Relaxed structures: Sn3SiGe4

A uniaxial stress strained Sn3SiGe4 along [001]. Positive strain is tensile. Indices refer to the conventional cell of the ordered crystal (Amm2). The atoms and the rest of the lattice relaxed, so that the only stress is the imposed one.

Sn3SiGe4 (Amm2), relaxed in PBE (Quantum ESPRESSO):
{"group": "Amm2", "cell": {"a": 4.287, "b": 8.584, "c": 12.193}, "sites": [["Ge", "2b", 0.5, 0, 0.134], ["Ge", "2b", 0.5, 0, 0.6212], ["Ge", "4e", 0.5, 0.2498, 0.2417], ["Si", "2a", 0, 0, 0.5085], ["Sn", "2a", 0, 0, 0.008], ["Sn", "4d", 0, 0.2379, 0.3725]]}

Sn3SiGe4 (Amm2), -0.8% uniaxial strain along [001], relaxed in PBE (Quantum ESPRESSO):
{"group": "Amm2", "cell": {"a": 4.298, "b": 8.604, "c": 12.096}, "sites": [["Ge", "2b", 0.5, 0, 0.1338], ["Ge", "2b", 0.5, 0, 0.6214], ["Ge", "4e", 0.5, 0.2497, 0.2417], ["Si", "2a", 0, 0, 0.5087], ["Sn", "2a", 0, 0, 0.0078], ["Sn", "4d", 0, 0.2377, 0.3724]]}

Sn3SiGe4 (Amm2), +0.8% uniaxial strain along [001], relaxed in PBE (Quantum ESPRESSO):
{"group": "Amm2", "cell": {"a": 4.277, "b": 8.564, "c": 12.291}, "sites": [["Ge", "2b", 0.5, 0, 0.1341], ["Ge", "2b", 0.5, 0, 0.6211], ["Ge", "4e", 0.5, 0.2499, 0.2417], ["Si", "2a", 0, 0, 0.5083], ["Sn", "2a", 0, 0, 0.0081], ["Sn", "4d", 0, 0.2381, 0.3725]]}

Sn3SiGe4 (Amm2), +1.6% uniaxial strain along [001], relaxed in PBE (Quantum ESPRESSO):
{"group": "Amm2", "cell": {"a": 4.267, "b": 8.545, "c": 12.388}, "sites": [["Ge", "2b", 0.5, 0, 0.1343], ["Ge", "2b", 0.5, 0, 0.6209], ["Ge", "4e", 0.5, 0.2499, 0.7417], ["Si", "2a", 0, 0, 0.508], ["Sn", "2a", 0, 0, 0.0083], ["Sn", "4d", 0, 0.2383, 0.3725]]}

Sn3SiGe4 (Amm2), +1.6% uniaxial strain along [001], other dimensions held, relaxed in PBE (Quantum ESPRESSO):
{"group": "Amm2", "cell": {"a": 4.287, "b": 8.584, "c": 12.388}, "sites": [["Ge", "2b", 0.5, 0, 0.1342], ["Ge", "2b", 0.5, 0, 0.6209], ["Ge", "4e", 0.5, 0.2498, 0.2418], ["Si", "2a", 0, 0, 0.508], ["Sn", "2a", 0, 0, 0.0083], ["Sn", "4d", 0, 0.2383, 0.3725]]}
